Relaxed structures: CaF2

The crystal structure of CaF2 at 2.5 GPa was changed from fluorite to Pnma or rutile. The composition was held, and the atoms and the lattice relaxed at 2.5 GPa within each structure's symmetry.

CaF2 (Fm-3m), at 2.5 GPa, relaxed in PBEsol (VASP):
{"group": "Fm-3m", "cell": {"a": 5.378}, "sites": [["Ca", "4a", 0, 0, 0], ["F", "8c", 0.25, 0.25, 0.25]]}

CaF2 (Pnma), at 2.5 GPa, relaxed in PBEsol (VASP):
{"group": "Pnma", "cell": {"a": 5.855, "b": 3.521, "c": 6.91}, "sites": [["Ca", "4c", 0.2494, 0.25, 0.6122], ["F", "4c", 0.0222, 0.75, 0.8341], ["F", "4c", 0.1431, 0.75, 0.4266]]}

CaF2 (P42/mnm), at 2.5 GPa, relaxed in PBEsol (VASP):
{"group": "P4_2/mnm", "cell": {"a": 5.088, "c": 3.529}, "sites": [["Ca", "2a", 0, 0, 0], ["F", "4f", 0.1923, 0.8077, 0.5]]}
